Relaxed structures: CrOCl

The amount of N in a sheet of CrOCl was varied, by putting it in place of one O atom in cells of 24 and 12 atoms. In each cell the atoms and the in-plane lattice relaxed.

N substituting for O in a sheet of CrOCl, 12.5% N, spin-polarized, relaxed in r2SCAN (VASP):
24
Lattice="-3.8817 6.3853 0 -3.8817 -6.3853 0 0 0 18.0736" pbc="T T F"
Cl -1.949 -3.207 6.521
Cl -5.831 0.014 6.521
Cl -1.933 0.014 6.521
Cl -1.933 3.178 6.521
Cr -5.823 -1.596 8.184
Cr -1.941 -1.596 8.184
Cr -5.861 1.596 8.251
Cr -1.902 1.596 8.251
N -3.882 -4.789 8.626
O -3.882 -1.59 8.609
O -3.882 1.596 8.644
O -3.882 4.783 8.609
O -5.829 -3.175 9.454
O -1.935 -3.175 9.454
O -5.816 -0.018 9.454
O -1.947 -0.018 9.454
Cr -3.882 -3.184 9.813
Cr -3.882 6.376 9.813
Cr -3.882 -0.002 9.886
Cr -3.882 3.194 9.886
Cl -3.882 -4.789 11.521
Cl -3.882 -1.616 11.565
Cl -3.882 1.596 11.575
Cl -3.882 4.808 11.565

N substituting for O in a sheet of CrOCl, 12.5% N, spin-polarized, relaxed in PBEsol (VASP):
24
Lattice="-3.8322 6.3148 0 -3.8322 -6.3148 0 0 0 18.0736" pbc="T T F"
Cl -5.73 -3.166 6.523
Cl -1.935 -3.166 6.523
Cl -5.767 0.009 6.523
Cl -1.897 0.009 6.523
Cr -5.748 -1.579 8.189
Cr -1.916 -1.579 8.189
Cr -5.797 1.579 8.219
Cr -1.867 1.579 8.219
O -3.832 -1.579 8.617
O -3.832 1.579 8.645
O -3.832 4.737 8.617
N -3.832 -4.736 8.663
O -5.755 -3.143 9.442
O -1.91 -3.143 9.442
O -5.742 -0.015 9.442
O -1.923 -0.015 9.442
Cr -3.832 -6.3 9.835
Cr -3.832 -3.172 9.835
Cr -3.832 -0.002 9.883
Cr -3.832 3.16 9.883
Cl -3.832 -4.736 11.547
Cl -3.832 -1.574 11.563
Cl -3.832 1.579 11.556
Cl -3.832 4.732 11.563

N substituting for O in a sheet of CrOCl, 25% N, spin-polarized, relaxed in r2SCAN (VASP):
12
Lattice="-3.8974 -3.1941 0 3.8974 -3.1941 0 0 0 18.0736" pbc="T T F"
Cl -1.949 -3.194 6.539
Cl 1.949 -3.194 6.539
Cr -1.893 -4.791 8.24
Cr 1.893 -4.791 8.24
N 0 -4.791 8.63
O 0 -1.597 8.62
O -1.949 -3.194 9.456
O 1.949 -3.194 9.456
Cr 0 -3.183 9.818
Cr 0 -0.011 9.818
Cl 0 -4.791 11.526
Cl 0 -1.597 11.561

N substituting for O in a sheet of CrOCl, 25% N, spin-polarized, relaxed in PBEsol (VASP):
12
Lattice="-3.8374 -3.1558 0 3.8374 -3.1558 0 0 0 18.0736" pbc="T T F"
Cl -1.919 -3.156 6.536
Cl 1.919 -3.156 6.536
Cr -1.86 -4.734 8.22
Cr 1.86 -4.734 8.22
O 0 -1.578 8.629
N 0 -4.734 8.659
O -1.919 -3.156 9.441
O 1.919 -3.156 9.441
Cr 0 -6.308 9.832
Cr 0 -3.159 9.832
Cl 0 -4.734 11.536
Cl 0 -1.578 11.56
